Ba2MnAlF9 (P21)

The starting structure is that of Ba2CuAlF9 (P21), with Cu replaced by Mn.

VASP relaxed the atoms and the lattice in PBE+U, with PBE PAW potentials (F, Al, Mn_pv, Ba_sv_GW), a 520 eV cutoff, Gaussian smearing of 0.05 eV, U = 3.9 eV on Mn d and 4×3×3 k-points along the computed cell's own vectors. r2SCAN was run once at that geometry, with no U, from the same starting spins. The spins are collinear and spin–orbit coupling is left out, so no moment has an orbital part. An atom's moment is the part within a sphere round it, so the atoms' moments needn't add up to the cell's. In a test, such moments on V to Ni lay typically 0.2 to 0.4 μB from measured ordered moments. In a test, a search of spin orders like the one below ended with antiparallel spins for three in four known antiferromagnets, and with parallel ones for seven in eight ferromagnets.

Computing times, on virtual CPUs of a shared server
Method | k-points | Work | Runs | Total CPU time
PBE+U (VASP) | 4×3×3 | 1 cell of 26 atoms, relaxed | 3 | 2.8 h
r2SCAN (VASP) | 4×3×3 | 1 cell of 26 atoms, fixed geometry | 1 | 1.9 h
A total includes any relaxation, mostly from another method's geometry, and further runs for band edges, spin states, other properties or references, whose cells and meshes can differ.

The PBE+U formation energy is against the pure elements, each relaxed by the same method but with no U on Mn. It includes the fitted corrections of Wang et al. (2021) that the Materials Project uses: −0.462 eV for each F and −1.668 eV for each Mn. In a test on known compounds, such values lay typically 0.05 eV per atom from measured enthalpies, and over 0.18 in one case of ten. It doesn't show whether the crystal is stable against other compounds.

Property | Method and value
Net spin moment of the 26-atom cell | PBE+U gives 10.00 μB, r2SCAN gives 10.00 μB
Formation energy | PBE+U gives −3.841 eV/atom
Volume | PBE+U gives 15.26 Å³ per atom

In PBE+U the state given has parallel spins, and a gap at the computed k-points. Its spins started with sizes of 5 μB on Mn. The crystal was first relaxed from a start with parallel spins, and one other pattern of signs was then tried at that geometry. The first state is the one given. The other had antiparallel spins that cancel, and lay within 1 meV per atom of Mn of it, above or below. So small a difference leaves the true order open. The relaxation kept the symmetry of the atoms and their starting spins. Any distortions of under 0.02 Å were then averaged out.

The crystal is monoclinic, P21 (No. 4), with a = 5.783 Å, b = 7.497 Å, c = 9.155 Å, β = 91.6°. These and the sites are of the conventional cell, and the computed one has 26 atoms.

Element | Site | Position | Spin moment in PBE+U (μB) | Spin moment in r2SCAN (μB)
F | 2a | 0.0084, 0.8534, 0.1736 | 0.03 | 0.04
F | 2a | 0.0367, 0.7050, 0.6850 | 0.00 | 0.00
F | 2a | 0.5114, 0.8287, 0.1637 | 0.03 | 0.04
F | 2a | 0.5113, 0.1961, 0.3220 | 0.00 | 0.00
F | 2a | 0.1797, 0.5070, 0.0720 | 0.03 | 0.05
F | 2a | 0.2479, 0.8277, 0.4610 | 0.01 | 0.02
F | 2a | 0.0411, 0.0436, 0.6322 | 0.01 | 0.02
F | 2a | 0.7033, 0.4165, 0.1466 | 0.00 | 0.00
F | 2a | 0.4900, 0.0367, 0.6224 | 0.02 | 0.02
Al | 2a | 0.7345, 0.3670, 0.3364 | 0.00 | 0.00
Mn | 2a | 0.2509, 0.6692, 0.2428 | 4.66 | 4.60
Ba | 2a | 0.2242, 0.1580, 0.0579 | 0.00 | 0.00
Ba | 2a | 0.2439, 0.3911, 0.5976 | 0.00 | 0.00